Monoclinic Ge4Si5C3 from first principles

Ge4Si5C3 was derived from Sn4Si5C3 (Cm; itself made from Si by substitution) by replacing Sn by Ge.

r2SCAN: meta-GGA DFT (VASP), gave the structure
PBEsol: plane-wave DFT (VASP), relaxed for itself

Computing times, on virtual CPUs of a shared AMD EPYC server
Method | k-points | One run
r2SCAN (VASP) | 8×6×8 | not given
r2SCAN (GPAW) | 8×6×8 | 18 min on 8 CPUs
PBEsol (VASP) | 8×6×8 | not given
One run is the wall time to compute the 12-atom cell from scratch, at fixed geometry with those k-points, plus any analysis of its bands, orbitals and charges, which differs between methods.

The formation energy's elemental references include diamond-cubic C. The density of states is a broadened average over interpolated bands, and can be 20% or more from the value at the Fermi level itself.

The crystal is monoclinic (Cm). Its primitive cell in POSCAR format:
Ge4Si5C3
1.0
0 3.8453 0
-0.4955 0 5.552
10.1046 -1.9226 8.1452
C Si Ge
3 5 4
Direct
0.3247 0.5413 0.6493
0.7037 0.6737 0.4073
0.2752 0.7793 0.5504
0.8663 0.9973 0.7326
0.3877 0.1706 0.7754
0.2211 0.1634 0.4423
0.7536 0.2875 0.5071
0.1199 0.2778 0.2397
0.9607 0.504 0.9213
0.0234 0.7357 0.0468
0.6269 0.0011 0.2539
0.4869 0.1185 0.9737

In r2SCAN it is unstable against its elements.

Method | Formation energy (eV/atom) | Volume per atom (Å³) | Density of states within 0.4 eV of E_F (states/eV per atom)
r2SCAN | 0.660 | 19.27 | 0.26
PBEsol | 0.668 | 18.61 | 0.31

It has no band gap in r2SCAN. The machine-learned potential SevenNet-0 has no result, as it relaxes the crystal to another structure.